Relaxed structures: RuNiAgAl2

In RuNiAgAl2, one Ru atom in 5 was replaced by Pd or Ir. All runs used one cell of 25 atoms, in which the atoms and the lattice relaxed.

RuNiAgAl2 (I4mm), relaxed in r2SCAN (VASP):
{"group": "I4mm", "cell": {"a": 3.114, "c": 14.335}, "sites": [["Ag", "2a", 0, 0, 0.9942], ["Al", "2a", 0, 0, 0.1971], ["Al", "2a", 0, 0, 0.8077], ["Ni", "2a", 0, 0, 0.3819], ["Ru", "2a", 0, 0, 0.6191]]}

Pd substituting for Ru in RuNiAgAl2 (I4mm), 1 in 5, relaxed in PBE (Quantum ESPRESSO):
{"group": "I4", "cell": {"a": 7.049, "c": 14.491}, "sites": [["Ag", "2a", 0, 0, 0.8047], ["Ag", "8c", 0.1007, 0.3027, 0.3061], ["Al", "2a", 0, 0, 0.6029], ["Al", "2a", 0, 0, 0.9856], ["Al", "8c", 0.0995, 0.3058, 0.1025], ["Al", "8c", 0.1043, 0.2982, 0.493], ["Ni", "2a", 0, 0, 0.4195], ["Ni", "8c", 0.0996, 0.3038, 0.92], ["Pd", "2a", 0, 0, 0.1818], ["Ru", "8c", 0.1034, 0.2987, 0.6798]]}

Ir substituting for Ru in RuNiAgAl2 (I4mm), 1 in 5, relaxed in PBE (Quantum ESPRESSO):
{"group": "I4", "cell": {"a": 7.048, "c": 14.42}, "sites": [["Ag", "2a", 0, 0, 0.8057], ["Ag", "8c", 0.0996, 0.3003, 0.3057], ["Al", "2a", 0, 0, 0.6036], ["Al", "2a", 0, 0, 0.9918], ["Al", "8c", 0.0999, 0.3043, 0.1028], ["Al", "8c", 0.1019, 0.2986, 0.4926], ["Ir", "2a", 0, 0, 0.1768], ["Ni", "2a", 0, 0, 0.4187], ["Ni", "8c", 0.0989, 0.3009, 0.9193], ["Ru", "8c", 0.1021, 0.2992, 0.6805]]}

Ir substituting for Ru in RuNiAgAl2 (I4mm), 1 in 5, relaxed in r2SCAN (VASP):
{"group": "I4", "cell": {"a": 6.967, "c": 14.346}, "sites": [["Ag", "2a", 0, 0, 0.2063], ["Ag", "8c", 0.0995, 0.3003, 0.7061], ["Al", "2a", 0, 0, 0.0033], ["Al", "2a", 0, 0, 0.3918], ["Al", "8c", 0.0999, 0.3048, 0.5024], ["Al", "8c", 0.1019, 0.2984, 0.8922], ["Ir", "2a", 0, 0, 0.5771], ["Ni", "2a", 0, 0, 0.8183], ["Ni", "8c", 0.0988, 0.3008, 0.319], ["Ru", "8c", 0.1024, 0.2991, 0.0811]]}
